Relaxed structures from a DFT study of Ni on C's site in SiC (F-43m); neutral

They can include metastable forms, forms that only their symmetry keeps from distorting, and reference structures, such as a clean host or a free molecule. Many lattices were held, and may come from another functional.

A supercell with the defect (31 C, 1 Ni and 32 Si atoms), relaxed in r2SCAN:
64
Lattice="0 8.7081 0 -8.7081 0 0 0 0 8.7081" pbc="T T T"
Si -8.702 4.341 0.014
Si -2.175 6.52 0
C -3.266 1.085 1.088
Ni -7.62 1.348 1.09
C -5.37 3.318 1.087
C -1.163 3.319 1.089
C -7.62 5.437 1.088
C -3.266 5.467 1.088
C -5.414 7.591 1.07
C -1.117 7.592 1.106
Si -4.341 2.186 2.178
Si -6.538 4.341 2.162
Si -2.208 4.392 2.189
Si -4.357 6.52 2.177
Si -0.001 6.528 2.179
Si -6.449 8.669 2.178
Si -2.199 8.695 2.192
Si -0.276 2.244 2.342
C -5.425 1.101 3.274
C -7.638 3.26 3.266
C -3.268 3.277 3.278
C -5.456 5.435 3.258
C -1.092 5.45 3.274
C -7.619 7.625 3.254
C -3.283 7.606 3.273
C -1.202 1.059 3.37
Si -6.541 2.171 4.347
Si -6.533 6.53 4.347
Si -2.214 2.186 4.399
Si -4.364 4.361 4.351
Si -0.01 4.364 4.364
Si -2.18 6.533 4.36
Si -4.352 8.705 4.362
Si -0.007 8.705 4.358
C -7.62 1.083 5.442
C -3.266 1.084 5.442
C -5.448 3.267 5.43
C -7.62 5.45 5.442
C -3.266 5.442 5.442
C -5.447 7.613 5.435
C -1.085 7.613 5.449
C -1.084 3.268 5.454
Si -8.699 2.171 6.537
Si -4.318 2.186 6.485
Si -6.522 4.364 6.52
Si -2.168 4.361 6.533
Si -8.707 6.53 6.537
Si -4.352 6.533 6.524
Si -6.525 8.705 6.526
Si -2.179 8.705 6.522
C -5.33 1.059 7.514
C -1.107 1.101 7.61
C -7.602 3.259 7.618
C -3.264 3.277 7.606
C -5.44 5.45 7.61
C -1.076 5.435 7.626
C -7.621 7.625 7.63
C -3.249 7.606 7.611
Si -6.258 2.242 8.543
Si -2.191 2.186 8.706
Si -4.324 4.391 8.696
Si -6.531 6.527 8.705
Si -4.332 8.695 8.692
Si -0.082 8.671 8.707

A supercell with the defect (107 C, 1 Ni and 108 Si atoms), relaxed in r2SCAN:
216
Lattice="0 13.0622 0 -13.0622 0 0 0 0 13.0622" pbc="T T T"
Si -2.183 2.174 0.011
Si -13.048 4.339 0.008
Si -4.355 4.355 0
Si -2.174 6.526 0.002
Si -4.351 8.705 0
Si 0.001 8.705 0.001
Si -2.184 10.876 0.005
Si -4.355 13.06 0.002
C -7.619 1.086 1.079
C -3.268 1.084 1.098
Ni -11.969 1.384 1.084
C -9.747 3.298 1.072
C -5.443 3.265 1.089
C -1.122 3.281 1.103
C -11.973 5.435 1.088
C -7.602 5.457 1.084
C -3.278 5.451 1.092
C -9.797 7.617 1.087
C -5.441 7.625 1.088
C -1.088 7.616 1.09
C -11.975 9.794 1.09
C -7.617 9.793 1.086
C -3.27 9.791 1.092
C -9.791 11.965 1.076
C -5.443 11.97 1.089
C -1.104 11.958 1.102
Si -8.704 2.179 2.163
Si -4.36 2.177 2.184
Si -10.893 4.339 2.163
Si -6.53 4.357 2.175
Si -2.202 4.374 2.193
Si -8.709 6.526 2.173
Si -4.362 6.538 2.18
Si -0.001 6.527 2.179
Si -10.886 8.705 2.176
Si -6.534 8.705 2.177
Si -2.18 8.705 2.18
Si -8.704 10.879 2.174
Si -4.362 10.877 2.181
Si -0.006 10.875 2.183
Si -10.864 13.019 2.209
Si -6.532 13.061 2.174
Si -2.2 13.05 2.199
Si -0.239 2.217 2.415
C -9.797 1.102 3.266
C -5.447 1.085 3.268
C -11.989 3.28 3.299
C -7.619 3.264 3.262
C -3.283 3.271 3.282
C -9.803 5.43 3.259
C -5.448 5.447 3.267
C -1.097 5.449 3.274
C -11.976 7.616 3.266
C -7.625 7.617 3.263
C -3.27 7.621 3.269
C -9.8 9.797 3.263
C -5.45 9.791 3.267
C -1.094 9.791 3.271
C -11.987 11.959 3.281
C -7.623 11.973 3.263
C -3.283 11.959 3.277
C -1.226 1.055 3.403
Si -10.897 2.174 4.36
Si -6.532 2.179 4.354
Si -2.25 2.181 4.427
Si -8.711 4.349 4.35
Si -4.367 4.362 4.361
Si -0.016 4.374 4.379
Si -10.887 6.526 4.351
Si -6.537 6.533 4.353
Si -2.184 6.537 4.361
Si -8.711 8.706 4.351
Si -4.359 8.707 4.357
Si -0.002 8.705 4.357
Si -10.89 10.877 4.361
Si -6.536 10.882 4.354
Si -2.184 10.878 4.361
Si -8.707 13.059 4.356
Si -4.366 13.058 4.365
Si -0.022 13.05 4.377
C -11.983 1.084 5.445
C -7.62 1.088 5.442
C -9.8 3.263 5.443
C -5.449 3.268 5.447
C -7.624 5.443 5.438
C -3.271 5.446 5.448
C -9.799 7.617 5.437
C -5.447 7.619 5.443
C -1.092 7.621 5.447
C -11.977 9.791 5.447
C -7.624 9.793 5.439
C -3.271 9.791 5.448
C -9.8 11.972 5.44
C -5.45 11.966 5.446
C -3.311 1.082 5.488
C -1.105 3.271 5.46
C -11.977 5.451 5.455
C -1.1 11.959 5.46
Si -8.708 2.179 6.53
Si -4.373 2.18 6.55
Si -0.007 2.177 6.537
Si -10.885 4.355 6.533
Si -6.533 4.359 6.528
Si -2.184 4.362 6.544
Si -8.709 6.533 6.525
Si -4.357 6.534 6.534
Si -0.003 6.538 6.539
Si -10.886 8.705 6.528
Si -6.533 8.708 6.529
Si -2.18 8.707 6.536
Si -8.708 10.882 6.527
Si -4.357 10.881 6.534
Si -0.004 10.877 6.539
Si -10.887 13.06 6.532
Si -6.531 13.059 6.532
Si -2.188 13.058 6.543
C -9.795 1.086 7.616
C -5.443 1.085 7.62
C -1.091 1.085 7.624
C -11.974 3.265 7.62
C -7.615 3.269 7.613
C -3.27 3.268 7.626
C -9.795 5.448 7.613
C -5.442 5.445 7.619
C -1.09 5.447 7.625
C -11.973 7.625 7.618
C -7.619 7.619 7.615
C -3.266 7.619 7.624
C -9.796 9.792 7.613
C -5.443 9.792 7.62
C -1.09 9.791 7.627
C -11.974 11.97 7.62
C -7.618 11.966 7.613
C -3.269 11.966 7.627
Si -10.878 2.179 8.703
Si -6.512 2.18 8.689
Si -2.177 2.179 8.709
Si -13.06 4.357 8.707
Si -8.7 4.363 8.694
Si -4.351 4.359 8.71
Si -10.882 6.54 8.698
Si -6.528 6.535 8.705
Si -2.176 6.533 8.714
Si -8.705 8.708 8.703
Si -4.352 8.708 8.71
Si 0 8.705 8.711
Si -10.881 10.879 8.702
Si -6.529 10.882 8.706
Si -2.177 10.882 8.713
Si -13.059 13.061 8.709
Si -8.698 13.059 8.698
Si -4.355 13.059 8.708
C -11.965 1.086 9.796
C -7.575 1.084 9.752
C -3.265 1.088 9.797
C -9.78 3.273 9.777
C -5.436 3.269 9.792
C -1.085 3.264 9.796
C -7.613 5.448 9.791
C -3.261 5.443 9.801
C -11.969 5.457 9.779
C -9.793 7.622 9.791
C -5.438 7.619 9.796
C -1.086 7.617 9.802
C -11.971 9.793 9.794
C -7.615 9.793 9.792
C -3.262 9.793 9.801
C -9.788 11.962 9.783
C -5.436 11.966 9.795
C -1.086 11.973 9.8
Si -8.637 2.184 10.814
Si -13.048 2.179 10.881
Si -4.353 2.179 10.885
Si -2.173 4.349 10.888
Si -10.868 4.38 10.854
Si -6.517 4.363 10.877
Si -13.058 6.526 10.886
Si -8.7 6.539 10.877
Si -4.348 6.533 10.886
Si -10.882 8.705 10.883
Si -6.526 8.708 10.882
Si -2.174 8.706 10.888
Si -13.059 10.879 10.882
Si -8.703 10.88 10.88
Si -4.35 10.882 10.885
Si -10.864 13.056 10.868
Si -6.521 13.059 10.875
Si -2.179 13.059 10.884
C -9.661 1.061 11.838
C -11.957 3.298 11.925
C -5.439 1.086 11.972
C -1.089 1.102 11.974
C -7.6 3.273 11.957
C -3.266 3.263 11.977
C -5.436 5.448 11.972
C -1.082 5.43 11.98
C -9.786 5.452 11.963
C -11.972 7.617 11.974
C -7.614 7.622 11.97
C -3.26 7.617 11.976
C -9.793 9.792 11.97
C -5.436 9.792 11.973
C -1.086 9.797 11.977
C -11.961 11.965 11.968
C -7.606 11.961 11.965
C -3.263 11.972 11.977
Si -10.643 2.247 12.82
Si -8.677 4.38 13.045
Si -0.033 13.019 13.041
Si -8.691 13.056 13.041
Si -6.526 2.179 13.055
Si -10.882 6.528 13.059
Si -6.521 6.54 13.059
Si -8.706 8.705 13.059
Si -10.882 10.877 13.059
Si -6.525 10.879 13.058

A supercell with the defect (31 C, 1 Ni and 32 Si atoms), relaxed in HSE06 with r2SCAN's correction to the forces for the k-mesh:
64
Lattice="0 8.6873 0 -8.6873 0 0 0 0 8.6873" pbc="T T T"
Si -8.679 4.326 0.015
Si -2.166 6.502 0
Si -0.077 8.653 0.009
C -3.259 1.076 1.087
Ni -7.602 1.371 1.087
C -5.353 3.307 1.086
C -1.164 3.307 1.088
C -7.602 5.419 1.087
C -3.259 5.452 1.087
C -5.403 7.57 1.067
C -1.114 7.57 1.107
Si -4.329 2.177 2.173
Si -6.522 4.326 2.155
Si -2.203 4.381 2.183
Si -8.686 6.509 2.174
Si -4.348 6.502 2.17
Si -6.437 8.653 2.161
Si -2.194 8.669 2.187
Si -0.289 2.234 2.34
C -7.6 7.607 3.243
C -5.415 1.093 3.264
C -7.624 3.241 3.254
C -3.26 3.264 3.273
C -5.446 5.416 3.251
C -1.089 5.432 3.268
C -3.278 7.582 3.267
C -1.204 1.048 3.367
Si -6.526 2.161 4.334
Si -4.353 4.348 4.34
Si -6.517 6.513 4.334
Si -2.173 6.515 4.35
Si -0.005 8.68 4.347
Si -2.209 2.178 4.391
Si -0.007 4.349 4.352
Si -4.343 8.682 4.35
C -7.602 1.075 5.431
C -3.259 1.075 5.431
C -5.437 3.254 5.417
C -1.08 3.254 5.444
C -7.602 5.432 5.431
C -3.259 5.423 5.431
C -5.435 7.589 5.423
C -1.082 7.589 5.438
Si -8.675 2.161 6.524
Si -4.304 2.178 6.466
Si -6.506 4.349 6.505
Si -2.16 4.348 6.517
Si -8.684 6.513 6.524
Si -4.34 6.515 6.508
Si -6.508 8.68 6.51
Si -2.171 8.682 6.507
C -5.313 1.048 7.494
C -1.102 1.093 7.597
C -7.581 3.241 7.608
C -3.257 3.264 7.588
C -5.428 5.432 7.593
C -1.072 5.416 7.61
C -7.605 7.607 7.618
C -3.24 7.582 7.594
Si -6.225 2.234 8.518
Si -2.184 2.177 8.684
Si -4.31 4.381 8.674
Si -6.515 6.509 8.683
Si -4.319 8.669 8.67

A supercell with the defect (31 C, 1 Ni and 32 Si atoms), relaxed in PBEsol with r2SCAN's correction to the forces for the k-mesh:
64
Lattice="0 8.7165 0 -8.7165 0 0 0 0 8.7165" pbc="T T T"
Si -8.71 4.343 0.01
C -3.27 1.08 1.09
Ni -7.628 1.343 1.09
C -5.379 3.315 1.095
C -1.16 3.315 1.086
C -7.628 5.436 1.09
C -3.27 5.467 1.09
C -5.423 7.595 1.073
C -1.116 7.595 1.108
Si -4.346 2.182 2.18
Si -6.542 4.343 2.167
Si -2.207 4.391 2.192
Si -4.36 6.525 2.18
Si 0.001 6.529 2.181
Si -6.456 8.666 2.191
Si -2.197 8.701 2.192
Si -0.269 2.267 2.357
C -5.433 1.096 3.278
C -7.641 3.263 3.277
C -3.272 3.273 3.281
C -5.461 5.436 3.263
C -1.093 5.45 3.278
C -7.628 7.625 3.261
C -3.285 7.61 3.277
C -1.196 1.053 3.369
Si -6.545 2.17 4.352
Si -2.212 2.187 4.399
Si -4.366 4.361 4.355
Si -0.009 4.367 4.369
Si -6.536 6.533 4.352
Si -2.18 6.537 4.363
Si -4.354 8.71 4.367
Si -0.005 8.709 4.362
C -7.628 1.079 5.449
C -3.27 1.082 5.449
C -5.453 3.265 5.438
C -3.27 5.442 5.449
C -7.628 5.452 5.449
C -5.452 7.616 5.443
C -1.086 3.265 5.46
C -1.087 7.616 5.455
Si -8.707 2.17 6.541
Si -4.324 2.187 6.495
Si -6.526 4.367 6.525
Si -2.169 4.361 6.539
Si -4.356 6.537 6.531
Si 0.001 6.533 6.542
Si -6.53 8.709 6.532
Si -2.181 8.71 6.527
C -5.343 1.053 7.529
C -1.106 1.096 7.619
C -7.615 3.263 7.621
C -3.267 3.273 7.617
C -5.446 5.45 7.62
C -1.078 5.436 7.635
C -7.628 7.625 7.637
C -3.254 7.61 7.621
Si -6.267 2.267 8.537
Si -2.19 2.182 8.714
Si -4.328 4.391 8.702
Si -6.536 6.529 8.713
Si -2.176 6.525 8.714
Si -4.339 8.701 8.701
Si -0.079 8.666 8.703
